Relaxed structures from a DFT study of Pt on Si's site in Si3N4 (P31c)

They can include metastable forms and reference structures, such as a clean host or a free molecule. Learned potentials proposed many of the starting structures, and made any amorphous part.

A periodic cell (N48PtSi35), relaxed in r2SCAN:
84
Lattice="3.8763 -6.7139 5.6197 -7.7525 0 5.6197 -3.8763 -6.7139 -5.6197" pbc="T T T"
N -3.864 -6.768 -3.971
N -2.662 -8.882 -2.606
N -6.366 -6.748 -2.552
N -2.636 -4.583 -2.618
N -5.016 -9.35 -1.272
N -1.019 -6.304 -1.281
N -1.162 -2.633 -1.272
Si -3.531 -8.424 -1.18
N -3.885 -6.711 -1.186
N -8.816 -6.367 -1.235
Si -5.522 -6.151 -1.155
Si -2.584 -5.568 -1.177
N -5.617 -4.418 -1.246
Pt -0.976 -10.023 -0.082
Si -6.172 -9.596 -0.003
Si -7.981 -7.254 0.017
Si -0.194 -7.041 0.027
Si -5.238 -3.29 0.008
Si -2.314 -2.887 0.013
N -2.545 -8.722 0.163
N -6.336 -6.733 0.242
N -2.687 -4.577 0.216
N -5.568 -9.029 1.539
N -8.789 -7.009 1.546
N -1.022 -6.971 1.541
N -5.034 -4.098 1.54
N -1.696 -2.337 1.548
N -1.3 -11.126 1.639
Si -10.302 -7.87 1.645
Si -2.524 -7.838 1.616
N -3.869 -6.726 1.647
Si -3.562 -5.021 1.646
Si 0.255 -11.784 1.693
Si -5.499 -7.295 1.654
Si -1.642 -0.602 1.672
N -0.029 -4.502 2.446
N -3.922 -11.213 2.511
N -7.746 -4.462 2.466
Si -4.115 -12.893 2.834
Si -2.355 -10.579 2.828
Si -5.241 -10.166 2.8
Si -0.226 -6.17 2.84
Si -7.962 -6.143 2.804
Si 1.532 -3.86 2.796
Si -6.175 -3.811 2.802
Si -1.352 -3.459 2.814
Si -9.096 -3.432 2.808
N -6.549 -11.289 3.034
N -2.63 -8.864 3.001
N 1.381 -6.794 3.036
N -6.321 -6.683 3.044
N -2.639 -4.606 3.038
N -6.555 -2.131 3.026
N -4.963 -9.36 4.326
N 1.967 -4.585 4.296
N -5.544 -4.376 4.323
Si -6.497 -12.299 4.43
Si -3.511 -8.408 4.425
N -1.028 -6.411 4.369
N -3.864 -6.717 4.455
Si 2.191 -6.239 4.461
Si -5.48 -6.101 4.453
Si -2.553 -5.588 4.462
Si -7.439 -1.715 4.459
N -7.513 -8.636 5.194
N -0.018 -8.972 5.308
N -3.87 -2.222 5.308
Si -6.076 -9.52 5.601
Si -0.238 -7.291 5.644
Si -5.216 -3.267 5.616
N -6.759 -11.167 5.776
N -2.624 -8.819 5.837
N -2.677 -4.569 5.839
N -6.496 -2.12 5.828
N 1.413 -6.828 5.859
N -6.291 -6.561 5.897
N -5.518 -9.007 7.141
N -1.039 -7.033 7.176
N -5.04 -4.08 7.15
Si -2.57 -7.833 7.265
Si -5.5 -7.26 7.267
N -3.872 -6.699 7.28
Si -3.579 -4.997 7.257
N -3.898 -6.733 10.087

A periodic cell (N48PtSi35, atomic moments summing to 1.6 μB), relaxed in r2SCAN:
84
Lattice="3.8763 -6.7139 5.6197 -7.7525 0 5.6197 -3.8763 -6.7139 -5.6197" pbc="T T T"
N -3.869 -6.759 -3.972
N -2.671 -8.882 -2.615
N -6.353 -6.718 -2.56
N -2.61 -4.597 -2.597
N -5.02 -9.352 -1.28
N -1.017 -6.324 -1.279
N -1.161 -2.633 -1.274
Si -3.534 -8.436 -1.18
N -3.875 -6.715 -1.176
N -8.815 -6.357 -1.233
Si -2.568 -5.579 -1.159
N -5.628 -4.413 -1.19
Si -5.514 -6.147 -1.144
Pt -1.039 -10.072 0.034
Si -6.173 -9.595 -0.006
Si -7.98 -7.252 0.013
Si -0.199 -7.121 0.001
Si -5.233 -3.269 0.033
Si -2.314 -2.887 0.008
N -2.604 -8.774 0.202
N -6.334 -6.741 0.24
N -2.685 -4.574 0.222
N -5.574 -9.028 1.54
N -8.791 -7.006 1.542
N -1.021 -7.013 1.525
N -1.699 -2.321 1.54
Si -10.305 -7.864 1.64
Si -2.539 -7.847 1.632
N -5.025 -4.085 1.553
Si 0.282 -11.788 1.726
Si -5.502 -7.296 1.655
N -3.872 -6.722 1.653
Si -3.564 -5.018 1.652
Si -1.644 -0.588 1.659
N -1.239 -11.043 1.766
N -0.033 -4.505 2.429
N -3.91 -11.197 2.522
N -7.745 -4.463 2.466
Si 1.536 -3.853 2.74
Si -4.112 -12.876 2.838
Si -5.244 -10.159 2.805
Si -0.229 -6.183 2.817
Si -7.965 -6.145 2.806
Si -6.177 -3.812 2.802
Si -1.352 -3.455 2.804
Si -9.092 -3.433 2.805
Si -2.365 -10.554 2.908
N -6.544 -11.291 3.03
N -2.637 -8.848 3.036
N 1.366 -6.825 3.027
N -6.322 -6.678 3.037
N -2.638 -4.602 3.037
N -6.552 -2.13 3.027
N 2.124 -4.576 4.144
N -4.966 -9.362 4.337
N -5.553 -4.379 4.32
Si -6.505 -12.298 4.431
N -1.027 -6.402 4.357
Si 2.213 -6.227 4.413
Si -3.525 -8.398 4.45
N -3.869 -6.707 4.462
Si -5.488 -6.103 4.451
Si -2.553 -5.583 4.46
Si -7.439 -1.719 4.457
N -7.547 -8.7 5.09
N -0.011 -8.953 5.318
N -3.868 -2.217 5.289
Si -6.115 -9.526 5.587
Si -0.227 -7.265 5.638
Si -5.212 -3.259 5.59
N -6.785 -11.183 5.796
N 1.421 -6.761 5.846
N -2.67 -4.567 5.84
N -6.495 -2.117 5.826
N -2.624 -8.806 5.853
N -6.302 -6.618 5.872
N -5.543 -9.024 7.132
N -5.041 -4.079 7.103
N -1.033 -7.013 7.175
Si -2.566 -7.819 7.275
Si -5.509 -7.28 7.258
N -3.882 -6.699 7.281
Si -3.586 -4.993 7.254
N -3.89 -6.746 10.081

A periodic cell (N48PtSi35, charge +2), relaxed in r2SCAN:
84
Lattice="3.8763 -6.7139 5.6197 -7.7525 0 5.6197 -3.8763 -6.7139 -5.6197" pbc="T T T"
N -3.882 -6.742 -3.973
N -2.657 -8.867 -2.61
N -6.335 -6.68 -2.583
N -2.602 -4.6 -2.589
N -1.75 -11.244 -1.434
N -5.03 -9.348 -1.282
N -1.023 -6.367 -1.281
N -1.161 -2.62 -1.266
Si -3.557 -8.434 -1.196
N -3.871 -6.723 -1.173
N -8.796 -6.353 -1.247
Si -2.567 -5.59 -1.151
N -5.588 -4.405 -1.238
Si -5.509 -6.146 -1.15
Pt -1.077 -10.132 -0.029
Si -6.182 -9.596 -0.006
Si -7.978 -7.25 0.007
Si -0.231 -7.089 0.037
Si -5.221 -3.265 0.024
Si -2.313 -2.893 0.008
N -2.605 -8.81 0.197
N -6.335 -6.731 0.23
N -2.676 -4.58 0.221
N -5.568 -9.027 1.53
N -8.802 -6.985 1.529
N -1.035 -7.012 1.547
N -5.029 -4.095 1.538
N -1.706 -2.318 1.539
Si -10.302 -7.851 1.632
Si -2.556 -7.843 1.648
Si -5.508 -7.297 1.644
N -3.876 -6.728 1.639
Si -3.567 -5.02 1.647
Si 0.339 -11.798 1.722
N -1.156 -10.865 1.716
Si -1.649 -0.597 1.655
N -0.047 -4.494 2.446
N -3.9 -11.19 2.495
N -7.743 -4.47 2.48
Si 1.503 -3.827 2.7
Si -4.105 -12.875 2.822
Si -5.249 -10.155 2.789
Si -7.964 -6.152 2.8
Si -0.247 -6.167 2.836
Si -6.17 -3.817 2.801
Si -9.073 -3.436 2.833
Si -1.383 -3.448 2.808
Si -2.386 -10.525 2.908
N -6.547 -11.287 3.027
N -2.652 -8.837 3.042
N 1.386 -6.75 3.018
N -6.333 -6.706 3.036
N -2.649 -4.606 3.035
N -6.546 -2.137 3.028
N -4.988 -9.358 4.335
N -5.562 -4.393 4.327
Si -6.477 -12.318 4.404
N -1.033 -6.397 4.364
Si 2.24 -6.264 4.425
Si -5.495 -6.115 4.435
Si -3.533 -8.388 4.462
N -3.879 -6.707 4.463
Si -2.565 -5.581 4.462
Si -7.426 -1.731 4.459
N -0.002 -8.946 5.31
N -7.598 -8.777 5.294
N -3.875 -2.218 5.299
Si -6.056 -9.568 5.626
Si -0.233 -7.263 5.636
Si -5.214 -3.267 5.592
N -6.79 -11.2 5.775
N -2.626 -8.818 5.849
N -6.318 -6.682 5.85
N 1.421 -6.734 5.845
N -2.676 -4.567 5.839
N -6.5 -2.126 5.838
N -5.053 -4.104 7.116
N -5.539 -9.029 7.16
N -1.029 -7.016 7.172
Si -3.579 -5.004 7.245
Si -2.558 -7.83 7.273
Si -5.495 -7.28 7.258
N -3.877 -6.707 7.278
N -3.874 -6.747 10.078

A periodic cell (N48PtSi35, charge -2), relaxed in r2SCAN:
84
Lattice="3.8763 -6.7139 5.6197 -7.7525 0 5.6197 -3.8763 -6.7139 -5.6197" pbc="T T T"
N -3.831 -6.772 -3.977
N -2.656 -8.885 -2.612
N -2.635 -4.565 -2.6
N -6.384 -6.773 -2.526
N -4.992 -9.346 -1.269
N -1.015 -6.282 -1.286
N -1.157 -2.638 -1.282
Si -3.486 -8.439 -1.158
N -3.868 -6.708 -1.175
N -8.83 -6.357 -1.221
Si -2.568 -5.556 -1.168
N -5.642 -4.414 -1.172
Si -5.512 -6.15 -1.149
Si -6.153 -9.588 -0.005
Si -7.971 -7.248 0.01
Si -0.19 -7.172 -0.045
Si -5.234 -3.272 0.034
Si -2.306 -2.865 0.014
N -2.583 -8.755 0.225
N -6.323 -6.738 0.246
N -2.684 -4.557 0.223
Pt -0.918 -9.994 0.268
N -5.574 -9.021 1.549
N -8.766 -7.026 1.546
N -1.02 -6.959 1.494
N -1.683 -2.294 1.539
Si -10.289 -7.877 1.646
Si -2.499 -7.851 1.631
N -5.019 -4.08 1.559
Si 0.242 -11.774 1.722
Si -5.483 -7.285 1.659
N -3.854 -6.713 1.67
Si -3.549 -5.011 1.654
Si -1.631 -0.52 1.653
N -1.37 -11.339 1.787
N -0.004 -4.489 2.439
N -3.928 -11.195 2.549
N -7.753 -4.454 2.453
Si -5.248 -10.152 2.828
Si -0.212 -6.173 2.795
Si -7.961 -6.141 2.806
Si 1.593 -3.864 2.777
Si -6.184 -3.81 2.795
Si -9.111 -3.419 2.778
Si -1.318 -3.433 2.801
Si -4.121 -12.874 2.853
Si -2.349 -10.586 2.881
N -6.536 -11.295 3.029
N -2.615 -8.86 3.039
N 1.346 -6.878 3.026
N -6.302 -6.635 3.024
N -2.623 -4.578 3.037
N -6.548 -2.125 3.022
N 2.231 -4.595 4.086
N -4.959 -9.354 4.346
N -1.023 -6.396 4.345
N -5.542 -4.368 4.309
Si -3.522 -8.406 4.444
Si 2.208 -6.191 4.385
Si -6.534 -12.277 4.452
N -3.856 -6.701 4.461
Si -5.481 -6.096 4.457
Si -2.542 -5.572 4.455
Si -7.439 -1.714 4.454
N -7.528 -8.651 4.876
N -0.015 -8.953 5.322
N -3.849 -2.211 5.272
Si -6.196 -9.482 5.558
Si -0.223 -7.261 5.627
Si -5.199 -3.246 5.576
N -6.745 -11.178 5.827
N 1.42 -6.783 5.817
N -2.661 -4.561 5.841
N -6.481 -2.114 5.814
N -2.618 -8.799 5.853
N -6.299 -6.593 5.873
N -5.528 -9.01 7.102
N -5.025 -4.053 7.078
N -1.035 -7.004 7.169
Si -2.57 -7.808 7.27
Si -5.519 -7.278 7.252
N -3.885 -6.688 7.28
Si -3.591 -4.979 7.265
N -3.892 -6.756 10.079

A periodic cell (N48PtSi35, charge -4), relaxed in r2SCAN:
84
Lattice="3.8763 -6.7139 5.6197 -7.7525 0 5.6197 -3.8763 -6.7139 -5.6197" pbc="T T T"
N -3.717 -6.776 -4.087
Si -5.455 -6.97 -3.968
N -2.65 -8.854 -2.613
N -2.627 -4.559 -2.616
N -6.439 -6.887 -2.474
N -1.618 -11.222 -1.436
N -5.005 -9.324 -1.293
N -8.817 -6.476 -1.29
N -1.033 -6.355 -1.287
N -1.149 -2.612 -1.287
Si -3.526 -8.374 -1.178
N -3.906 -6.65 -1.246
Si -5.536 -6.086 -1.208
Si -2.579 -5.544 -1.197
N -5.659 -4.345 -1.215
Si -6.13 -9.59 -0.014
Si -7.936 -7.268 -0.027
Si -0.244 -7.286 -0.013
Si -5.257 -3.24 0
Si -2.292 -2.81 0.027
N -2.72 -8.631 0.212
N -6.312 -6.704 0.224
N -2.672 -4.526 0.205
Pt -1.224 -10.229 0.71
N -5.572 -9.009 1.54
N -8.702 -7.075 1.529
N -1.045 -6.947 1.521
N -5.026 -4.038 1.538
N -1.667 -2.214 1.524
Si 0.299 -11.723 1.589
Si -10.246 -7.889 1.615
Si -2.561 -7.815 1.627
Si -5.488 -7.263 1.639
Si -3.551 -4.965 1.635
N -3.887 -6.639 1.687
N -1.418 -11.84 1.983
N -7.742 -4.468 2.489
N 0.007 -4.447 2.457
N -3.914 -11.201 2.558
Si -2.287 -10.537 2.743
Si -4.104 -12.901 2.836
Si -5.222 -10.14 2.832
Si -7.97 -6.163 2.808
Si -0.209 -6.134 2.779
Si -6.18 -3.805 2.794
Si 1.61 -3.83 2.837
Si -9.107 -3.425 2.787
Si -1.325 -3.368 2.763
N -6.504 -11.308 3.023
N -2.724 -8.8 3.041
N 1.375 -6.794 2.994
N -6.32 -6.667 3.028
N -2.618 -4.545 3.02
N -6.544 -2.122 3.009
N -5.039 -9.297 4.341
N -1.026 -6.376 4.325
N -5.535 -4.383 4.305
Si -3.584 -8.389 4.446
Si 2.243 -6.134 4.372
Si -2.548 -5.555 4.434
Si -6.436 -12.302 4.457
N -3.872 -6.671 4.471
Si -5.507 -6.115 4.454
Si -7.427 -1.696 4.451
N -7.671 -8.876 5.235
N -0.022 -8.935 5.305
N -3.829 -2.239 5.276
Si -6.211 -9.611 5.611
Si -0.213 -7.244 5.6
Si -5.178 -3.271 5.582
N -6.312 -11.332 5.839
N -2.648 -8.783 5.842
N 1.424 -6.78 5.752
N -6.339 -6.647 5.841
N -2.647 -4.562 5.837
N -6.453 -2.144 5.79
N -5.504 -9.016 7.121
N -1.04 -6.993 7.132
N -5.017 -4.061 7.106
Si -5.527 -7.289 7.227
Si -2.571 -7.8 7.255
N -3.891 -6.685 7.259
Si -3.568 -4.984 7.269
N -3.867 -6.731 10.04

A periodic cell (N48PtSi35, charge -3, atomic moments summing to 0.8 μB), relaxed in r2SCAN:
84
Lattice="3.8763 -6.7139 5.6197 -7.7525 0 5.6197 -3.8763 -6.7139 -5.6197" pbc="T T T"
Si -5.453 -7.019 -3.977
N -3.716 -6.832 -4.043
N -2.624 -8.872 -2.601
N -2.624 -4.553 -2.612
N -6.415 -6.829 -2.499
N -1.591 -11.244 -1.455
N -4.99 -9.319 -1.286
N -8.804 -6.427 -1.268
N -1.029 -6.347 -1.287
N -5.626 -4.342 -1.25
N -1.145 -2.618 -1.282
Si -3.529 -8.352 -1.21
N -3.9 -6.637 -1.243
Si -5.531 -6.079 -1.198
Si -2.568 -5.537 -1.181
Si -6.125 -9.587 -0.012
Si -7.936 -7.262 -0.021
Si -0.268 -7.27 0.003
Si -5.251 -3.241 -0.009
Si -2.294 -2.81 0.027
N -2.657 -8.53 0.174
N -6.313 -6.697 0.222
N -2.664 -4.524 0.214
Pt -1.485 -10.185 0.578
N -5.558 -9.005 1.539
N -8.706 -7.073 1.533
N -1.046 -6.942 1.541
N -5.031 -4.046 1.528
N -1.669 -2.222 1.531
Si 0.362 -11.834 1.634
Si -10.222 -7.926 1.621
Si -5.487 -7.26 1.638
Si -3.553 -4.959 1.639
Si -2.558 -7.792 1.658
N -3.887 -6.635 1.687
N -1.328 -11.779 1.864
N -3.896 -11.19 2.546
N -7.743 -4.47 2.481
N 0.011 -4.454 2.469
Si -2.271 -10.516 2.724
Si -4.104 -12.882 2.834
Si -5.218 -10.142 2.828
Si -7.964 -6.162 2.809
Si -0.21 -6.135 2.797
Si -6.178 -3.807 2.788
Si 1.615 -3.844 2.821
Si -9.094 -3.42 2.792
Si -1.322 -3.377 2.773
N -6.5 -11.311 3.025
N 1.377 -6.792 2.994
N -6.322 -6.674 3.027
N -2.62 -4.544 3.026
N -6.54 -2.126 3.013
N -2.735 -8.799 3.051
N -1.026 -6.376 4.337
N -5.533 -4.387 4.3
N -5.056 -9.309 4.352
Si 2.249 -6.164 4.37
Si -2.551 -5.559 4.438
Si -6.455 -12.3 4.457
Si -3.593 -8.391 4.464
N -3.879 -6.676 4.479
Si -5.51 -6.116 4.452
Si -7.42 -1.71 4.455
N -7.716 -8.888 5.287
N -0.02 -8.933 5.303
N -3.823 -2.232 5.272
Si -6.229 -9.599 5.622
Si -0.215 -7.246 5.607
Si -5.167 -3.277 5.574
N -2.647 -8.792 5.847
N 1.429 -6.789 5.755
N -6.346 -6.676 5.83
N -2.645 -4.559 5.836
N -6.446 -2.155 5.793
N -6.454 -11.313 5.859
N -5.52 -9.022 7.127
N -1.038 -6.992 7.142
N -5.012 -4.071 7.1
Si -5.527 -7.292 7.227
Si -2.567 -7.806 7.26
N -3.89 -6.691 7.263
Si -3.561 -4.99 7.265
N -3.861 -6.745 10.055

A periodic cell (N48PtSi35, charge -1, atomic moments summing to 0.8 μB), relaxed in r2SCAN:
84
Lattice="3.8763 -6.7139 5.6197 -7.7525 0 5.6197 -3.8763 -6.7139 -5.6197" pbc="T T T"
N -3.856 -6.775 -3.973
N -2.664 -8.881 -2.609
N -2.633 -4.581 -2.603
N -6.377 -6.763 -2.537
N -1.746 -11.275 -1.435
N -5.011 -9.349 -1.271
N -1.02 -6.292 -1.284
N -1.165 -2.631 -1.281
Si -3.515 -8.434 -1.167
N -3.878 -6.71 -1.177
N -8.827 -6.362 -1.224
Si -2.574 -5.565 -1.167
N -5.642 -4.42 -1.182
Si -5.52 -6.153 -1.147
Si -6.167 -9.594 -0.002
Si -7.979 -7.253 0.015
Si -0.19 -7.151 -0.039
Si -5.239 -3.278 0.033
Si -2.313 -2.881 0.01
Pt -0.982 -10.033 0.117
N -2.589 -8.756 0.206
N -6.331 -6.746 0.244
N -2.688 -4.569 0.224
N -5.576 -9.026 1.547
N -8.783 -7.016 1.546
N -1.006 -7.01 1.51
N -1.694 -2.32 1.541
Si -10.3 -7.872 1.646
Si -2.523 -7.85 1.629
N -5.025 -4.084 1.559
Si 0.244 -11.788 1.724
Si -5.494 -7.292 1.659
N -3.863 -6.719 1.659
Si -3.559 -5.015 1.655
Si -1.642 -0.572 1.665
N -1.327 -11.225 1.768
N -0.016 -4.498 2.44
N -3.929 -11.207 2.537
N -7.755 -4.452 2.456
Si -4.119 -12.885 2.847
Si -5.248 -10.16 2.816
Si -0.218 -6.179 2.805
Si -7.967 -6.137 2.804
Si 1.563 -3.854 2.78
Si -6.185 -3.811 2.803
Si -9.113 -3.426 2.789
Si -1.335 -3.448 2.807
Si -2.361 -10.586 2.886
N -6.548 -11.293 3.035
N -2.625 -8.864 3.029
N 1.375 -6.813 3.029
N -6.311 -6.643 3.025
N -2.628 -4.597 3.037
N -6.555 -2.127 3.027
N -4.953 -9.366 4.339
N -1.024 -6.406 4.35
N -5.55 -4.374 4.32
Si -6.517 -12.286 4.448
Si -3.519 -8.407 4.441
Si 2.204 -6.2 4.426
N -3.861 -6.708 4.459
Si -5.483 -6.101 4.452
Si -2.546 -5.583 4.458
Si -7.444 -1.714 4.458
N -7.524 -8.656 4.923
N -0.017 -8.961 5.317
N -3.865 -2.219 5.293
Si -6.159 -9.489 5.556
Si -0.23 -7.273 5.635
Si -5.212 -3.26 5.596
N -6.778 -11.17 5.808
N 1.416 -6.791 5.839
N -2.666 -4.569 5.842
N -6.492 -2.119 5.824
N -2.623 -8.807 5.852
N -6.299 -6.606 5.869
N -5.562 -9.01 7.119
N -5.037 -4.075 7.111
N -1.038 -7.016 7.173
Si -2.57 -7.82 7.271
Si -5.514 -7.273 7.255
N -3.882 -6.697 7.279
Si -3.585 -4.992 7.26
N -3.897 -6.742 10.085

A periodic cell (N48PtSi35, charge +1, atomic moments summing to 0.8 μB), relaxed in r2SCAN:
84
Lattice="3.8763 -6.7139 5.6197 -7.7525 0 5.6197 -3.8763 -6.7139 -5.6197" pbc="T T T"
N -3.873 -6.759 -3.972
N -2.657 -8.875 -2.605
N -6.349 -6.713 -2.567
N -2.622 -4.591 -2.607
N -5.022 -9.347 -1.278
N -1.021 -6.332 -1.282
N -1.162 -2.627 -1.269
Si -3.543 -8.428 -1.185
N -3.878 -6.716 -1.181
N -8.807 -6.359 -1.24
Si -5.515 -6.147 -1.151
Si -2.576 -5.578 -1.166
N -5.603 -4.41 -1.239
Pt -1.033 -10.075 -0.057
Si -6.176 -9.595 -0.005
Si -7.979 -7.252 0.012
Si -0.209 -7.062 0.029
Si -5.229 -3.276 0.016
Si -2.314 -2.892 0.009
N -2.576 -8.763 0.182
N -6.335 -6.732 0.236
N -2.683 -4.579 0.218
N -5.568 -9.027 1.535
N -8.796 -6.997 1.537
N -1.027 -6.992 1.542
N -5.031 -4.095 1.539
N -1.7 -2.33 1.543
Si -10.301 -7.864 1.639
Si -2.54 -7.839 1.632
Si -5.504 -7.296 1.65
N -3.873 -6.726 1.643
Si -3.565 -5.02 1.647
Si 0.297 -11.796 1.704
N -1.238 -11.01 1.671
Si -1.645 -0.605 1.666
N -0.036 -4.5 2.446
N -3.911 -11.202 2.504
N -7.745 -4.465 2.472
Si 1.52 -3.845 2.749
Si -4.11 -12.884 2.829
Si -5.245 -10.161 2.794
Si -0.236 -6.17 2.838
Si -7.963 -6.147 2.802
Si -6.173 -3.813 2.801
Si -1.365 -3.455 2.811
Si -9.086 -3.434 2.818
Si -2.372 -10.552 2.872
N -6.548 -11.287 3.03
N -2.639 -8.851 3.022
N 1.383 -6.776 3.029
N -6.327 -6.695 3.042
N -2.643 -4.606 3.036
N -6.55 -2.133 3.027
N 2.04 -4.568 4.243
N -4.973 -9.357 4.329
N -5.551 -4.384 4.323
Si -6.489 -12.307 4.418
Si -3.52 -8.397 4.443
N -1.03 -6.405 4.368
Si 2.216 -6.256 4.444
Si -5.487 -6.106 4.446
N -3.87 -6.712 4.459
Si -2.558 -5.584 4.461
Si -7.433 -1.724 4.458
N -7.556 -8.702 5.238
N -0.009 -8.958 5.311
N -3.872 -2.22 5.303
Si -6.066 -9.54 5.611
Si -0.234 -7.276 5.643
Si -5.214 -3.267 5.603
N -6.775 -11.179 5.774
N -2.625 -8.817 5.843
N -2.676 -4.567 5.839
N -6.499 -2.124 5.833
N 1.417 -6.777 5.858
N -6.303 -6.614 5.876
N -5.529 -9.016 7.149
N -5.046 -4.091 7.132
N -1.035 -7.023 7.175
Si -2.564 -7.831 7.27
Si -5.498 -7.269 7.263
N -3.874 -6.702 7.279
Si -3.58 -5 7.251
N -3.885 -6.742 10.083

A periodic cell (N48PtSi35), relaxed in r2SCAN:
84
Lattice="3.8763 -6.7139 5.6197 -7.7525 0 5.6197 -3.8763 -6.7139 -5.6197" pbc="T T T"
N -3.898 -6.717 -3.967
N -2.665 -8.824 -2.605
N -6.341 -6.702 -2.595
N -2.644 -4.607 -2.576
N -1.675 -11.1 -1.271
N -5.035 -9.327 -1.273
N -8.797 -6.43 -1.299
N -1.035 -6.402 -1.301
N -5.595 -4.421 -1.265
N -1.17 -2.628 -1.265
Si -3.56 -8.393 -1.169
Si -5.528 -6.151 -1.154
N -3.896 -6.706 -1.149
Si -2.572 -5.602 -1.146
Si -1.334 -9.968 0.008
Si -6.184 -9.615 -0.002
Si -8.003 -7.283 -0.019
Si -5.255 -3.27 -0.014
Si -2.321 -2.906 0.003
N -2.575 -8.813 0.138
N -6.377 -6.748 0.211
N -2.686 -4.591 0.236
N -0.676 -6.926 1.41
N -5.611 -9.047 1.544
N -8.808 -7.006 1.506
N -5.056 -4.04 1.534
N -1.713 -2.316 1.533
N -1.166 -10.79 1.551
Si -10.328 -7.83 1.629
Si -1.645 -0.585 1.641
Si 0.296 -11.732 1.66
Si -5.599 -7.319 1.653
N -4.08 -6.626 1.743
Si -3.62 -4.991 1.659
Pt -2.329 -7.648 1.837
N -3.912 -11.229 2.472
N -7.77 -4.459 2.485
N 0.03 -4.419 2.506
Si -4.111 -12.905 2.796
Si -2.348 -10.588 2.813
Si -5.234 -10.16 2.821
Si -8.012 -6.143 2.783
Si -0.095 -6.086 2.811
Si -6.202 -3.805 2.804
Si 1.611 -3.782 2.815
Si -9.125 -3.44 2.824
Si -1.352 -3.427 2.815
N -6.516 -11.322 3.035
N -6.408 -6.725 3.048
N 1.499 -6.659 3.024
N -2.621 -4.604 3.015
N -6.556 -2.126 3.042
N -2.839 -8.975 3.15
N -1 -6.423 4.278
N -5.558 -4.4 4.315
N -5.085 -9.371 4.378
Si -5.469 -6.129 4.389
Si -2.545 -5.605 4.43
Si -6.436 -12.312 4.456
Si -3.646 -8.444 4.534
N -3.852 -6.728 4.454
Si 2.276 -6.116 4.468
Si -7.452 -1.706 4.462
N -7.721 -8.976 5.268
N -0.014 -8.964 5.276
N -3.884 -2.253 5.29
Si -7.842 -7.282 5.464
Si -0.211 -7.281 5.594
Si -5.232 -3.283 5.608
Si -6.192 -9.642 5.651
N -6.225 -6.759 5.773
N 1.42 -6.736 5.827
N -2.65 -4.597 5.823
N -6.515 -2.128 5.836
N -6.546 -11.321 5.861
N -2.657 -8.84 5.868
N -1.02 -7.045 7.125
N -5.019 -4.09 7.146
N -5.589 -9.026 7.171
Si -5.477 -7.291 7.241
Si -2.553 -7.84 7.274
N -3.853 -6.715 7.265
Si -3.547 -5.016 7.256
N -3.868 -6.719 10.096

A periodic cell (N48PtSi35, atomic moments summing to 1.6 μB), relaxed in r2SCAN:
84
Lattice="3.8763 -6.7139 5.6197 -7.7525 0 5.6197 -3.8763 -6.7139 -5.6197" pbc="T T T"
N -3.883 -6.723 -3.971
N -2.633 -8.818 -2.586
N -6.331 -6.686 -2.602
N -2.633 -4.609 -2.587
N -1.626 -11.122 -1.292
N -5.072 -9.29 -1.296
N -8.8 -6.43 -1.294
N -1.029 -6.405 -1.307
N -5.57 -4.443 -1.254
N -1.166 -2.62 -1.279
Si -3.563 -8.426 -1.164
Si -5.505 -6.17 -1.153
Si -2.563 -5.6 -1.156
N -3.871 -6.727 -1.147
Si -0.142 -7.248 -0.091
Si -1.361 -10.008 0.014
Si -6.189 -9.606 -0.009
Si -8.001 -7.283 -0.018
Si -5.244 -3.271 -0.015
Si -2.32 -2.888 -0.015
N -2.691 -8.979 0.169
N -6.37 -6.755 0.203
N -2.679 -4.569 0.215
N -0.805 -6.764 1.408
N -5.591 -9.038 1.536
N -8.798 -7.007 1.507
N -5.041 -4.025 1.538
N -1.712 -2.307 1.519
N -1.164 -10.833 1.55
Si -10.316 -7.836 1.638
Si -5.572 -7.308 1.634
Si -3.589 -4.948 1.648
Si -1.636 -0.578 1.633
Si 0.311 -11.741 1.653
N -4.035 -6.583 1.664
Pt -2.405 -7.709 1.859
N -3.914 -11.233 2.482
N -7.756 -4.464 2.484
N 0.038 -4.385 2.546
Si -4.113 -12.909 2.803
Si -2.331 -10.651 2.819
Si -5.24 -10.164 2.812
Si -7.995 -6.15 2.783
Si -0.131 -6.054 2.817
Si -6.19 -3.808 2.808
Si 1.625 -3.78 2.826
Si -9.113 -3.443 2.813
Si -1.356 -3.407 2.811
N -6.519 -11.321 3.027
N -6.372 -6.71 3.028
N 1.466 -6.666 3.011
N -2.618 -4.586 3.019
N -6.545 -2.129 3.048
N -2.759 -9.026 3.184
N -1 -6.397 4.305
N -5.558 -4.409 4.323
Si -6.442 -12.309 4.45
N -5.087 -9.351 4.36
N -3.851 -6.736 4.438
Si -5.476 -6.14 4.403
Si 2.272 -6.13 4.448
Si -2.545 -5.598 4.429
Si -3.627 -8.451 4.542
Si -7.445 -1.709 4.463
N -7.768 -8.953 5.336
N -0.016 -8.95 5.269
N -3.892 -2.253 5.296
Si -6.21 -9.619 5.641
Si -0.212 -7.266 5.596
Si -5.236 -3.287 5.613
N -6.551 -11.307 5.847
N -6.251 -6.768 5.783
N 1.426 -6.733 5.821
N -2.658 -4.589 5.821
N -6.518 -2.133 5.844
N -2.655 -8.849 5.88
N -1.018 -7.047 7.133
N -5.022 -4.094 7.145
N -5.577 -9.03 7.161
Si -5.486 -7.294 7.245
Si -2.551 -7.843 7.281
N -3.858 -6.719 7.261
Si -3.553 -5.018 7.251
N -3.868 -6.726 10.087
